Relaxed structures: SrLiBi

In SrLiBi, every Bi atom was replaced by As or Sb. Each began in the structure of SrLiBi, and the atoms and the lattice relaxed within its symmetry.

SrLiBi (P-6m2), relaxed in HSE06 (our DFT code):
{"group": "P-6m2", "cell": {"a": 4.768, "c": 4.615}, "sites": [["Bi", "1d", "1/3", "2/3", 0.5], ["Li", "1b", 0, 0, 0.5], ["Sr", "1e", "2/3", "1/3", 0]]}

SrLiBi (P-6m2), relaxed in AM05 (VASP):
{"group": "P-6m2", "cell": {"a": 4.752, "c": 4.569}, "sites": [["Bi", "1d", "1/3", "2/3", 0.5], ["Li", "1b", 0, 0, 0.5], ["Sr", "1e", "2/3", "1/3", 0]]}

SrLiBi (P-6m2), relaxed in r2SCAN+SOC (our DFT code):
{"group": "P-6m2", "cell": {"a": 4.771, "c": 4.621}, "sites": [["Bi", "1d", "1/3", "2/3", 0.5], ["Li", "1b", 0, 0, 0.5], ["Sr", "1e", "2/3", "1/3", 0]]}

SrLiBi (P-6m2), relaxed in HISS+SOC (our DFT code):
{"group": "P-6m2", "cell": {"a": 4.764, "c": 4.616}, "sites": [["Bi", "1d", "1/3", "2/3", 0.5], ["Li", "1b", 0, 0, 0.5], ["Sr", "1e", "2/3", "1/3", 0]]}

SrLiBi (P-6m2), relaxed in optB88-vdW (CP2K):
{"group": "P-6m2", "cell": {"a": 4.819, "c": 4.659}, "sites": [["Bi", "1d", "1/3", "2/3", 0.5], ["Li", "1b", 0, 0, 0.5], ["Sr", "1e", "2/3", "1/3", 0]]}

SrLiAs (P-6m2), relaxed in HSE06 (our DFT code):
{"group": "P-6m2", "cell": {"a": 4.389, "c": 4.332}, "sites": [["As", "1d", "1/3", "2/3", 0.5], ["Li", "1b", 0, 0, 0.5], ["Sr", "1e", "2/3", "1/3", 0]]}

SrLiAs (P-6m2), relaxed in r2SCAN+SOC (our DFT code):
{"group": "P-6m2", "cell": {"a": 4.392, "c": 4.335}, "sites": [["As", "1d", "1/3", "2/3", 0.5], ["Li", "1b", 0, 0, 0.5], ["Sr", "1e", "2/3", "1/3", 0]]}

SrLiAs (P-6m2), relaxed in HISS+SOC (our DFT code):
{"group": "P-6m2", "cell": {"a": 4.384, "c": 4.325}, "sites": [["As", "1d", "1/3", "2/3", 0.5], ["Li", "1b", 0, 0, 0.5], ["Sr", "1e", "2/3", "1/3", 0]]}

SrLiAs (P-6m2), relaxed in optB88-vdW (CP2K):
{"group": "P-6m2", "cell": {"a": 4.408, "c": 4.353}, "sites": [["As", "1d", "1/3", "2/3", 0.5], ["Li", "1b", 0, 0, 0.5], ["Sr", "1e", "2/3", "1/3", 0]]}

SrLiSb (P-6m2), relaxed in HSE06 (our DFT code):
{"group": "P-6m2", "cell": {"a": 4.677, "c": 4.542}, "sites": [["Li", "1b", 0, 0, 0.5], ["Sb", "1d", "1/3", "2/3", 0.5], ["Sr", "1e", "2/3", "1/3", 0]]}

SrLiSb (P-6m2), relaxed in AM05 (VASP):
{"group": "P-6m2", "cell": {"a": 4.661, "c": 4.495}, "sites": [["Li", "1b", 0, 0, 0.5], ["Sb", "1d", "1/3", "2/3", 0.5], ["Sr", "1e", "2/3", "1/3", 0]]}

SrLiSb (P-6m2), relaxed in r2SCAN+SOC (our DFT code):
{"group": "P-6m2", "cell": {"a": 4.686, "c": 4.549}, "sites": [["Li", "1b", 0, 0, 0.5], ["Sb", "1d", "1/3", "2/3", 0.5], ["Sr", "1e", "2/3", "1/3", 0]]}

SrLiSb (P-6m2), relaxed in HISS+SOC (our DFT code):
{"group": "P-6m2", "cell": {"a": 4.677, "c": 4.543}, "sites": [["Li", "1b", 0, 0, 0.5], ["Sb", "1d", "1/3", "2/3", 0.5], ["Sr", "1e", "2/3", "1/3", 0]]}

SrLiSb (P-6m2), relaxed in optB88-vdW (CP2K):
{"group": "P-6m2", "cell": {"a": 4.699, "c": 4.567}, "sites": [["Li", "1b", 0, 0, 0.5], ["Sb", "1d", "1/3", "2/3", 0.5], ["Sr", "1e", "2/3", "1/3", 0]]}

SrLiSb (P-6m2), held on the lattice of SrLiBi, relaxed in HSE06 (our DFT code):
{"group": "P-6m2", "cell": {"a": 4.768, "c": 4.615}, "sites": [["Li", "1b", 0, 0, 0.5], ["Sb", "1d", "1/3", "2/3", 0.5], ["Sr", "1e", "2/3", "1/3", 0]]}

SrLiSb (P-6m2), held on the lattice of SrLiBi, relaxed in PBEsol (our DFT code):
{"group": "P-6m2", "cell": {"a": 4.736, "c": 4.548}, "sites": [["Li", "1b", 0, 0, 0.5], ["Sb", "1d", "1/3", "2/3", 0.5], ["Sr", "1e", "2/3", "1/3", 0]]}

SrLiSb (P-6m2), held on the lattice of SrLiBi, relaxed in r2SCAN (our DFT code):
{"group": "P-6m2", "cell": {"a": 4.776, "c": 4.621}, "sites": [["Li", "1b", 0, 0, 0.5], ["Sb", "1d", "1/3", "2/3", 0.5], ["Sr", "1e", "2/3", "1/3", 0]]}

SrLiSb (P-6m2), held on the lattice of SrLiBi, relaxed in r2SCAN+SOC (our DFT code):
{"group": "P-6m2", "cell": {"a": 4.771, "c": 4.621}, "sites": [["Li", "1b", 0, 0, 0.5], ["Sb", "1d", "1/3", "2/3", 0.5], ["Sr", "1e", "2/3", "1/3", 0]]}

SrLiSb (P-6m2), held on the lattice of SrLiBi, relaxed in HISS+SOC (our DFT code):
{"group": "P-6m2", "cell": {"a": 4.764, "c": 4.616}, "sites": [["Li", "1b", 0, 0, 0.5], ["Sb", "1d", "1/3", "2/3", 0.5], ["Sr", "1e", "2/3", "1/3", 0]]}

SrLiSb (P-6m2), held on the lattice of SrLiBi, relaxed in optB88-vdW (CP2K):
{"group": "P-6m2", "cell": {"a": 4.819, "c": 4.659}, "sites": [["Li", "1b", 0, 0, 0.5], ["Sb", "1d", "1/3", "2/3", 0.5], ["Sr", "1e", "2/3", "1/3", 0]]}
